Crystal record: MgZn5As4 (P-42m)

This crystal was derived from MgCd5As4 (P-42m; itself made from Cd3As2 by substitution) by replacing Cd by Zn.

PBE: plane-wave DFT (VASP), gave the structure
PET-OMAD-S: machine-learned potential, relaxed for itself

Computing times, on virtual CPUs of a shared server
Method | k-points | One run
PBE (VASP) | 5×5×5 | 88 s on 1 CPU
PET-OMAD-S | n/a | under 1 s on 1 CPU
One run is the wall time to compute the 10-atom cell from scratch, at fixed geometry with those k-points, plus any analysis of its bands, orbitals and charges, which differs between methods.

A machine-learned potential finds that this structure, once disturbed, distorts and gains at least 133 meV per atom. The density of states is a broadened average over interpolated bands, and can be 20% or more from the value at the Fermi level itself. The orbitals' densities at the program's own Fermi level add up to more than the PBE density of states. Two such values in three are over 10% too low, and some by half. In a related crystal, the density of states at E_F still moved on a denser k-mesh.

data_MgZn5As4
_symmetry_space_group_name_H-M 'P-42m'
_symmetry_Int_Tables_number 111
_cell_length_a 6.019
_cell_length_b 6.019
_cell_length_c 5.936
_cell_angle_alpha 90
_cell_angle_beta 90
_cell_angle_gamma 90
loop_
_atom_site_label
_atom_site_fract_x
_atom_site_fract_y
_atom_site_fract_z
Mg1 0 0 0.5
As1 0.2561 0.7439 0.2478
Zn1 0.5 0.5 0
Zn2 0 0.5 0.5
Zn3 0 0.5 0

Property | Method and value
Formation energy (eV/atom) | PBE gives −0.058, PET-OMAD-S gives −0.023
Volume per atom (Å³) | PBE gives 21.51, PET-OMAD-S gives 20.46
Density of states at E_F (states/eV per atom) | PBE gives 0.17

It has no band gap in PBE.

At 0 K, PET-OMAD-S finds it unstable, with imaginary vibration at the zone centre (down to 58i cm⁻¹).